Relaxed structures: ZrN

A uniaxial stress strained ZrN along [111]. Positive strain is tensile. The atoms and the rest of the lattice relaxed, so that the only stress is the imposed one.

ZrN (Fm-3m), +1% uniaxial strain along [111], relaxed in PBEsol (Quantum ESPRESSO):
{"group": "R-3m", "cell": {"a": 3.209, "c": 7.962}, "sites": [["N", "3a", 0, 0, 0], ["Zr", "3b", 0, 0, 0.5]]}

ZrN (Fm-3m), +2% uniaxial strain along [111], relaxed in PBEsol (Quantum ESPRESSO):
{"group": "R-3m", "cell": {"a": 3.2, "c": 8.041}, "sites": [["N", "3a", 0, 0, 0], ["Zr", "3b", 0, 0, 0.5]]}

ZrN (Fm-3m), +3% uniaxial strain along [111], relaxed in PBEsol (Quantum ESPRESSO):
{"group": "R-3m", "cell": {"a": 3.191, "c": 8.12}, "sites": [["N", "3a", 0, 0, 0], ["Zr", "3b", 0, 0, 0.5]]}

ZrN (Fm-3m), +3% uniaxial strain along [111], other dimensions held, relaxed in PBEsol (Quantum ESPRESSO):
{"group": "R-3m", "cell": {"a": 3.218, "c": 8.12}, "sites": [["N", "3a", 0, 0, 0], ["Zr", "3b", 0, 0, 0.5]]}
